Relaxed structures: InGa3Te3S

One point defect at a time was put into InGa3Te3S: In-on-S antisite; Te interstitial. The perfect cell has 32 atoms. Its lattice was held, and the atoms relaxed.

A neutral In-on-S antisite in InGa3Te3S (P3m1), 32-atom cell, spin-polarized, relaxed in r2SCAN+D3(BJ):
{"group": "P3m1", "cell": {"a": 8.054, "c": 16.782}, "sites": [["Ga", "1a", 0, 0, 0.1834], ["Ga", "1a", 0, 0, 0.327], ["Ga", "1b", "1/3", "2/3", 0.8186], ["Ga", "3d", 0.0023, 0.5011, 0.332], ["Ga", "3d", 0.3351, 0.1675, 0.8179], ["Ga", "3d", 0.5006, 0.0012, 0.187], ["In", "1a", 0, 0, 0.5719], ["In", "1b", "1/3", "2/3", 0.6626], ["In", "3d", 0.3379, 0.1689, 0.6607], ["S", "3d", 0.0011, 0.5005, 0.598], ["Te", "1a", 0, 0, 0.8932], ["Te", "1b", "1/3", "2/3", 0.1119], ["Te", "1b", "1/3", "2/3", 0.4082], ["Te", "3d", 0.0013, 0.5006, 0.8954], ["Te", "3d", 0.3291, 0.1646, 0.4068], ["Te", "3d", 0.3356, 0.1678, 0.1099]]}

A neutral In-on-S antisite in InGa3Te3S (P3m1), 32-atom cell, spin-polarized, relaxed in rVV10:
{"group": "P3m1", "cell": {"a": 8.234, "c": 16.709}, "sites": [["Ga", "1a", 0, 0, 0.1781], ["Ga", "1a", 0, 0, 0.325], ["Ga", "1b", "1/3", "2/3", 0.8221], ["Ga", "3d", 0, 0.5, 0.1825], ["Ga", "3d", 0.0056, 0.5028, 0.3317], ["Ga", "3d", 0.3345, 0.1672, 0.824], ["In", "1a", 0, 0, 0.5639], ["In", "1b", "1/3", "2/3", 0.6623], ["In", "3d", 0.3372, 0.1686, 0.6621], ["S", "3d", 0.0015, 0.5008, 0.5965], ["Te", "1a", 0, 0, 0.9014], ["Te", "1b", "1/3", "2/3", 0.1046], ["Te", "1b", "1/3", "2/3", 0.4122], ["Te", "3d", 0.004, 0.502, 0.9023], ["Te", "3d", 0.3283, 0.1642, 0.4075], ["Te", "3d", 0.3355, 0.1677, 0.1036]]}

A neutral Te interstitial in InGa3Te3S (P3m1), 32-atom cell, relaxed in r2SCAN+D3(BJ):
33
Lattice="4.0269 -6.9749 0 -8.0539 0 0 0 0 -16.7824" pbc="T T T"
Te 1.815 -5.812 -15.284
Te -0.146 -2.437 -15.283
Te -2.215 -5.929 -15.163
Te -4.173 -2.371 -15.171
Ga -2.097 -1.169 -14.073
Ga -4.231 -4.723 -13.947
Ga -0.198 -4.725 -13.935
Ga -6.25 -1.301 -13.923
In -2.053 -1.062 -11.513
In -4.28 -4.765 -11.359
In -0.366 -4.888 -11.334
In -6.157 -1.395 -11.33
S -3.948 -2.399 -10.498
S -2.372 -6.091 -10.314
S 1.746 -5.876 -10.277
Te -1.034 -2.802 -9.568
S 1.343 -2.72 -9.353
Te -3.999 -4.404 -6.754
Te -5.985 -0.863 -6.65
Te 0.036 -4.46 -6.595
Te -1.988 -0.892 -6.644
Ga 2.104 -5.557 -5.387
Ga -2.038 -5.548 -5.377
Ga -4.006 -2.109 -5.432
Ga 0.052 -2.079 -5.45
Ga -2.046 -5.601 -2.982
Ga 2.062 -5.613 -2.987
Ga -4.016 -2.161 -3.021
Ga 0.024 -2.134 -3.043
Te 0.012 -4.463 -1.779
Te -6.023 -0.977 -1.763
Te -1.996 -0.989 -1.772
Te -4.023 -4.444 -1.669

A neutral Te interstitial in InGa3Te3S (P3m1), 32-atom cell, relaxed in rVV10:
33
Lattice="4.1169 -7.1306 0 -8.2337 0 0 0 0 -16.7094" pbc="T T T"
Te 1.891 -5.925 -15.268
Te -0.129 -2.472 -15.251
Te -2.25 -6.039 -15.155
Te -4.25 -2.404 -15.157
Ga -2.134 -1.18 -14.032
Ga -4.297 -4.802 -13.895
Ga -0.177 -4.827 -13.909
Ga -6.363 -1.299 -13.88
In -2.103 -1.061 -11.426
In -0.359 -5.015 -11.268
In -4.354 -4.852 -11.256
In -6.29 -1.399 -11.24
S -4.037 -2.436 -10.371
S -2.409 -6.215 -10.193
S 1.802 -5.991 -10.169
Te -1.069 -2.886 -9.495
S 1.357 -2.816 -9.281
Te -4.1 -4.513 -6.802
Te -6.133 -0.882 -6.699
Te -2.042 -0.91 -6.683
Te 0.028 -4.583 -6.6
Ga -4.111 -2.163 -5.464
Ga 0.044 -2.132 -5.469
Ga -2.106 -5.689 -5.384
Ga 2.152 -5.691 -5.388
Ga -4.123 -2.225 -3.006
Ga 0.012 -2.195 -3.018
Ga 2.099 -5.758 -2.944
Ga -2.117 -5.741 -2.945
Te -0.005 -4.577 -1.731
Te -6.169 -1.017 -1.711
Te -2.058 -1.036 -1.721
Te -4.129 -4.547 -1.606
